Computed properties of LaCuGe2Si (I4mm)

This crystal was built from LaNiGe2Si (I4mm) by replacing Ni by Cu.

How was it computed?
Structure relaxed by r2SCAN in our DFT code. Relaxed separately: PBEsol (our DFT code).

Computing times, on virtual CPUs of a shared AMD EPYC server
Method | k-points | One run
r2SCAN (our DFT code) | 9×9×9 | 48 s on 1 CPU
PBEsol (our DFT code) | 9×9×9 | 34 s on 1 CPU
MS0 (VASP) | 9×9×9 | not given
HSE06 (our DFT code) | 7×7×7 | 61 s on 4 CPUs
One run is the wall time to compute the 5-atom cell from scratch, at fixed geometry with those k-points, plus any analysis of its bands, orbitals and charges, which differs between methods.

The plasma energy is the unscreened one, from the bands' slopes on the Fermi surface, which was sampled on a fine grid of its own, and not on the k-mesh. It is not the plasmon's energy, which is shifted by transitions between bands. Among metals that have been measured, Drude fits to optical data mostly come within 10% of such values for simple and noble metals. They are up to about 40% lower for transition metals and their compounds, and lower still for strongly correlated ones. The mean over directions is a root mean square, and can be far from the value in any one direction: here the values in the basal plane and along c differ by a factor of up to 2.4. The resistivity is only the part that phonons cause in a perfect, ordered crystal, by the Boltzmann equation with harmonic phonons and no thermal expansion. In tests, half of 74 compounds measured 1.1 to 2 times r2SCAN's value, or 1.2 to 2.1 times PBEsol's, in part from their defects. A quarter measured more, carbides often several times as much, and a few about a third less than was computed. The mean over directions is the inverse of the mean conductivity, and is near a polycrystal's value.

Where are the atoms?
data_LaCuGe2Si
_symmetry_space_group_name_H-M 'I4mm'
_symmetry_Int_Tables_number 107
_cell_length_a 4.519
_cell_length_b 4.519
_cell_length_c 9.303
_cell_angle_alpha 90
_cell_angle_beta 90
_cell_angle_gamma 90
loop_
_atom_site_label
_atom_site_fract_x
_atom_site_fract_y
_atom_site_fract_z
Si1 0 0 0.3926
Cu1 0 0 0.644
Ge1 0 0.5 0.2619
La1 0 0 0.0115

What does the calculation predict?
Property | r2SCAN | PBEsol
Formation energy (eV/atom) | −0.445 | −0.498
Volume per atom (Å³) | 18.99 | 18.48
Resistivity from phonons at 300 K (mean over directions), in μΩ cm | 19.3 | 17.1
Drude plasma energy (mean over directions), in eV | 5.80 | 5.68

It has no band gap in r2SCAN. It has none in HSE06 either.

What is known of its stability?
At 0 K, r2SCAN finds no imaginary vibration in a supercell of 135 atoms.